Relaxed structures: YSc2N3

One point defect at a time was put into YSc2N3: N vacancy (site 1 of 4); Y-on-Sc antisite (site 2 of 3); Sc-on-Y antisite. The perfect cell has 24 atoms. Its lattice was held, and the atoms relaxed.

A neutral N vacancy (site 1 of 4) in YSc2N3 (Pmmm), 24-atom cell, relaxed in PBEsol (Quantum ESPRESSO):
23
Lattice="-3.2544 4.6155 0 -3.2544 -4.6155 0 3.2544 0 9.7849" pbc="T T T"
N -3.254 2.308 0.029
Y -1.624 -2.308 1.622
Y -1.63 2.308 1.622
N -4.882 0 1.683
N -1.627 0 1.683
Sc 0 -0.127 3.312
Sc -3.254 0.127 3.312
N -3.254 2.308 3.368
N -4.882 0 4.877
N -1.627 0 4.877
Sc -1.583 -2.308 4.954
Sc -1.671 2.308 4.954
N 0 -2.308 6.395
N 0 2.308 6.381
Sc -3.254 -0.024 6.466
Sc 0 0.024 6.466
Y -1.627 -2.308 8.112
N -1.627 0 8.139
N 1.627 0 8.139
Y -1.627 2.308 8.112
Sc 0 -4.609 9.771
N 0 -2.308 9.784
Sc 0 -0.007 9.771

A neutral Y-on-Sc antisite (site 2 of 3) in YSc2N3 (Pmmm), 24-atom cell, relaxed in PBEsol (Quantum ESPRESSO):
{"group": "Fmmm", "cell": {"a": 6.509, "b": 9.231, "c": 19.57}, "sites": [["N", "8d", 0.25, 0, 0.25], ["N", "8h", 0, 0.2443, 0.5], ["N", "16m", 0, 0.2495, 0.1662], ["N", "16n", 0.2438, 0, 0.4195], ["Sc", "4b", 0, 0, 0.5], ["Sc", "8f", 0.25, 0.25, 0.25], ["Sc", "16j", 0.25, 0.25, 0.0818], ["Y", "4a", 0, 0, 0], ["Y", "8i", 0, 0, 0.1657], ["Y", "8i", 0, 0, 0.3346]]}

A neutral Sc-on-Y antisite in YSc2N3 (Pmmm), 24-atom cell, relaxed in PBEsol (Quantum ESPRESSO):
24
Lattice="-3.2544 4.6155 0 -3.2544 -4.6155 0 3.2544 0 9.7849" pbc="T T T"
N -4.882 0.005 1.641
N -1.627 -0.005 1.641
Y -1.627 2.308 1.647
Y -1.627 -2.308 1.659
Sc -3.254 0 3.325
Sc 0 0 3.325
N -3.256 -2.308 3.373
N -3.253 2.308 3.373
Sc -1.627 -2.308 4.927
N -1.627 0.01 4.904
Sc -1.627 2.308 4.899
N -1.627 4.606 4.904
N -0.04 -2.308 6.468
Sc -3.254 0 6.494
Sc 0 0 6.494
N 0.04 2.308 6.468
Sc -1.627 -2.308 8.118
N -1.627 -0.056 8.133
N 1.627 0.056 8.133
Y -1.627 2.308 8.106
N -0.036 -2.308 9.728
N 0.036 2.308 9.728
Sc -3.254 0 9.751
Sc 0 0 9.751
